Trigonal Ti5VAl2C4 from first principles

This crystal was built from Ti5TaAl2C4 (P-3m1; itself made from Ti3AlC2 by substitution) by replacing Ta by V.

The geometry is from r2SCAN (500 eV cutoff) under symmetry constraints. Values from the hybrid HSE06 and PBEsol follow a separate relaxation.

Computing times, on virtual CPUs of a shared AMD EPYC server
Method | k-points | One run
r2SCAN | 12×12×2 | 39 s on 1 CPU
PBEsol | 12×12×2 | 32 s on 1 CPU
HSE06 | 11×11×2 | 57 s on 6 CPUs
PBEsol+DMFT (w2dynamics) | 14×14×2 | not given
One run is the wall time to compute the 12-atom cell from scratch, at fixed geometry with those k-points, plus any analysis of its bands, orbitals and charges, which differs between methods. DMFT's k-points and times are for primitive cells, which can have fewer atoms, and one run covers its bands and all the iterations of its loop.

The formation energy's elemental references include diamond-cubic C. The resistivity is only the part that phonons cause in a perfect, ordered crystal, by the Boltzmann equation with harmonic phonons and no thermal expansion. In tests, half of 74 compounds measured 1.1 to 2 times r2SCAN's value, or 1.2 to 2.1 times PBEsol's, in part from their defects. A quarter measured more, carbides often several times as much, and a few about a third less than was computed. The mean over directions is the inverse of the mean conductivity, and is near a polycrystal's value. HSE06 tends to make a metal's bands too wide and its moments too large, so a GGA is often nearer to measurement. The density of states is a broadened average over interpolated bands, and can be 20% or more from the value at the Fermi level itself.

Property | r2SCAN | HSE06 | PBEsol
Formation energy (eV/atom) | −0.871 | −0.886 | −0.799
Volume per atom (Å³) | 12.37 | 12.20 | 12.14
Resistivity from phonons at 300 K (mean over directions), in μΩ cm | 21.6 | n/a | 21.0
Bulk modulus (GPa) | n/a | n/a | 172
Density of states within 0.4 eV of E_F (states/eV per atom) | 0.32 | 0.23 | 0.34

It has no band gap in r2SCAN, and the states at the Fermi level are mainly Ti d. It has none in HSE06 either. Dynamical mean-field theory (PBEsol+DMFT in w2dynamics; U = 3.7 eV and J = 0.57 eV on Ti d; U = 4.9 eV and J = 0.64 eV on V d) describes the paramagnet at 600 K. Such results depend on U and J. The paramagnet is a Fermi liquid. It has a mass enhancement of 1.1 and no large unscreened d moment.

At 0 K, r2SCAN finds no imaginary vibration in a supercell of 600 atoms.

The crystal is trigonal, P-3m1 (No. 164), with a = 3.052 Å, c = 18.413 Å. Its sites are C 2d (1/3, 2/3, 0.4353), 2d (1/3, 2/3, 0.0703); Al 2c (0, 0, 0.2532); Ti 2d (2/3, 1/3, 0.3770), 2d (2/3, 1/3, 0.1290), 1a (0, 0, 0); V 1b (0, 0, 1/2).